Ti3Ni3Cd2Si (Amm2)

Ti3Ni3Cd2Si was modelled from TiNiGa (P-62m) by replacing Ga by Cd, then replacing 33.3% of the Cd by Si in an ordered pattern.

PBEsol: plane-wave DFT, gave the structure
MACE-MPA-0: machine-learned potential, relaxed for itself
r2SCAN: meta-GGA DFT, relaxed for itself

Computing times, on virtual CPUs of a shared Intel Xeon (Granite Rapids) server
Method | k-points | One run
PBEsol | 5×5×12 | 2.3 min on 1 CPU
r2SCAN | 5×5×12 | 2.1 min on 2 CPUs
MACE-MPA-0 | n/a | under 1 s on 1 CPU
One run is the wall time to compute the 9-atom cell from scratch, at fixed geometry with those k-points, plus any analysis of its bands, orbitals and charges, which differs between methods.

The density of states is a broadened average over interpolated bands, and can be 20% or more from the value at the Fermi level itself. The properties listed below are for a state with no moment on Ni.

data_Ti3Ni3Cd2Si
_symmetry_space_group_name_H-M 'Amm2'
_symmetry_Int_Tables_number 38
_cell_length_a 3.133
_cell_length_b 11.927
_cell_length_c 6.941
_cell_angle_alpha 90
_cell_angle_beta 90
_cell_angle_gamma 90
loop_
_atom_site_label
_atom_site_fract_x
_atom_site_fract_y
_atom_site_fract_z
Ti1 0.5 0 0.4131
Ti2 0.5 0.3067 0.2971
Ni1 0.5 0 0.9537
Ni2 0 0.3416 0.0161
Si1 0 0 0.7251
Cd1 0 0.1333 0.1408

Property | Method and value
Formation energy (eV/atom) | PBEsol gives −0.357, MACE-MPA-0 gives −0.309, r2SCAN gives −0.321
Volume per atom (Å³) | PBEsol gives 14.41, MACE-MPA-0 gives 14.91, r2SCAN gives 14.69
Bulk modulus (GPa) | MACE-MPA-0 gives 118
Density of states within 0.4 eV of E_F (states/eV per atom) | PBEsol gives 0.77, r2SCAN gives 0.67

It has no band gap in PBEsol, and the states at the Fermi level are mainly Ti d and Ni d.

At 0 K, MACE-MPA-0 finds it unstable, with imaginary vibration in a supercell of 36 atoms (down to 43i cm⁻¹).